Relaxed structures: Na2Au2PbGe

Biaxial strain was applied to Na2Au2PbGe in the (001) plane. Positive strain is tensile. Indices refer to the conventional cell of the ordered crystal (Cm). The atoms and the rest of the lattice relaxed, so that the only stress is the imposed one.

Na2Au2PbGe (Cm), +1.5% biaxial strain in the (001) plane, relaxed in PBE:
{"group": "Cm", "cell": {"a": 11.035, "b": 4.699, "c": 7.642, "beta": 133.28}, "sites": [["Au", "2a", 0.0312, 0, 0.2162], ["Au", "2a", 0.4723, 0.5, 0.7694], ["Ge", "2a", 0.1689, 0.5, 0.3634], ["Na", "2a", 0.2805, 0, 0.7804], ["Na", "2a", 0.4046, 0, 0.4116], ["Pb", "2a", 0.1846, 0.5, 0.0013]]}

Na2Au2PbGe (Cm), +3% biaxial strain in the (001) plane, relaxed in PBE:
{"group": "Cm", "cell": {"a": 10.959, "b": 4.768, "c": 7.691, "beta": 133.31}, "sites": [["Au", "2a", 0.0315, 0, 0.8483], ["Au", "2a", 0.4751, 0.5, 0.1772], ["Ge", "2a", 0.1671, 0.5, 0.9731], ["Na", "2a", 0.281, 0, 0.78], ["Na", "2a", 0.4025, 0, 0.3962], ["Pb", "2a", 0.185, 0.5, 0.3673]]}

Na2Au2PbGe (Cm), +4.5% biaxial strain in the (001) plane, relaxed in PBE:
{"group": "Cm", "cell": {"a": 10.789, "b": 4.838, "c": 7.746, "beta": 132.83}, "sites": [["Au", "2a", 0.0315, 0, 0.8504], ["Au", "2a", 0.4784, 0.5, 0.18], ["Ge", "2a", 0.1659, 0.5, 0.9721], ["Na", "2a", 0.2806, 0, 0.7787], ["Na", "2a", 0.4001, 0, 0.3944], ["Pb", "2a", 0.1857, 0.5, 0.3665]]}

Na2Au2PbGe (Cm), +4.5% biaxial strain in the (001) plane, other dimensions held, relaxed in PBE:
{"group": "Cm", "cell": {"a": 11.329, "b": 4.838, "c": 7.76, "beta": 133.07}, "sites": [["Au", "2a", 0.034, 0, 0.851], ["Au", "2a", 0.4712, 0.5, 0.1727], ["Ge", "2a", 0.17, 0.5, 0.9761], ["Na", "2a", 0.2815, 0, 0.7824], ["Na", "2a", 0.4036, 0, 0.3969], ["Pb", "2a", 0.1819, 0.5, 0.3631]]}
